Computed properties of In5N2Sb3 (Immm)

In5N2Sb3 was modelled from In5P2Sb3 (Immm; itself made from InSb by substitution) by replacing P by N.

VASP relaxed the cell in r2SCAN, with PBE PAW potentials (N, In_d, Sb), a 520 eV cutoff, Gaussian smearing of 0.1 eV. A copy was also relaxed with PBEsol (VASP) and the machine-learned potential SevenNet-0.

Computing times, on virtual CPUs of a shared Intel Xeon server
Method | k-points | One run
r2SCAN (VASP) | 8×8×8 | 4.3 min on 8 CPUs
PBEsol (VASP) | 8×8×8 | 3.8 min on 4 CPUs
SevenNet-0 | n/a | under 1 s on 1 CPU
One run is the wall time to compute the 10-atom cell from scratch, at fixed geometry with those k-points, plus any analysis of its bands, orbitals and charges, which differs between methods.

A machine-learned potential finds that this structure, once disturbed, distorts and gains at least 194 meV per atom. The density of states is a broadened average over interpolated bands, and can be 20% or more from the value at the Fermi level itself.

Formation energy (eV/atom): r2SCAN gives 0.277, PBEsol gives 0.298, SevenNet-0 gives 0.333
Volume per atom (Å³): r2SCAN gives 23.13, PBEsol gives 21.66, SevenNet-0 gives 23.23
Density of states at E_F (states/eV per atom): r2SCAN gives 0.23, PBEsol gives 0.28

It has no band gap in r2SCAN.

At 0 K, SevenNet-0 finds it unstable, with imaginary vibration at the zone centre (down to 287i cm⁻¹). In r2SCAN it is unstable against its elements.

The crystal is orthorhombic (Immm). Its primitive cell in extended XYZ format, in Å:
10
Lattice="-3.4815 0 0 0 0 -5.4966 1.7408 -12.0871 2.7483" pbc="T T T"
N -1.741 -1.974 0
N 0 -10.113 -2.748
In 0 -3.36 0
In -1.741 -2.335 -2.748
In 0 0 0
In 0 -9.752 0
In -1.741 -8.727 -2.748
Sb 0 -4.786 -2.748
Sb 0 0 -2.748
Sb -1.741 -7.302 0